W5RuPt4 (P4/mmm)

The starting structure is a calculated one from the Alexandria database (agm006111427).

How was it computed?
Our DFT code relaxed the cell in r2SCAN, with our DFT code's soft PAW datasets, plane waves to 500 eV, Gaussian smearing of 0.1 eV. That geometry also served for the hybrid HSE06 (our DFT code). A copy was also relaxed with PBEsol (our DFT code) and the machine-learned potential PET-OMAD-S.

Computing times, on virtual CPUs of a shared AMD EPYC server
Method | k-points | One run
r2SCAN (our DFT code) | 12×12×2 | 72 s on 1 CPU
r2SCAN (VASP) | 12×12×2 | not given
PBEsol (our DFT code) | 12×12×2 | 45 s on 1 CPU
r2SCAN+SOC (our DFT code) | 12×12×2 | 69 s on 2 CPUs
HSE06 (our DFT code) | 11×11×2 | 36 s on 8 CPUs
PET-OMAD-S | n/a | under 1 s on 1 CPU
One run is the wall time to compute the 10-atom cell from scratch, at fixed geometry with those k-points, plus any analysis of its bands, orbitals and charges, which differs between methods.

HSE06 tends to make a metal's bands too wide and its moments too large, so a GGA is often nearer to measurement. The density of states is a broadened average over interpolated bands, and can be 20% or more from the value at the Fermi level itself.

Where are the atoms?
The crystal is tetragonal (P4/mmm). Its primitive cell in POSCAR format:
W5RuPt4
1.0
2.7329 0 0
0 2.7329 0
0 0 20.315
Ru W Pt
1 5 4
Direct
0.5 0.5 0.5
0 0 0
0 0 0.2029
0 0 0.7971
0 0 0.4066
0 0 0.5934
0.5 0.5 0.1013
0.5 0.5 0.8987
0.5 0.5 0.3035
0.5 0.5 0.6965

What is known of its stability?
At 0 K, PBEsol finds no imaginary vibration at the zone centre.

What does the calculation predict?
Property | r2SCAN | HSE06 | PBEsol | PET-OMAD-S
Formation energy (eV/atom) | −0.137 | n/a | −0.173 | −0.168
Volume per atom (Å³) | 15.17 | n/a | 14.98 | 14.95
Bulk modulus (GPa) | n/a | n/a | 325 | 305
Density of states at E_F (states/eV per atom) | 0.59 | 0.48 | 0.61 | n/a
Shear modulus (GPa) | n/a | n/a | 167 | 147
Debye temperature from elasticity (K) | n/a | n/a | 389 | 365
Highest phonon at Γ (cm⁻¹) | n/a | n/a | 229 | 214

It has no band gap in r2SCAN, and the states at the Fermi level are mainly W d and Pt d. It has none in HSE06 either.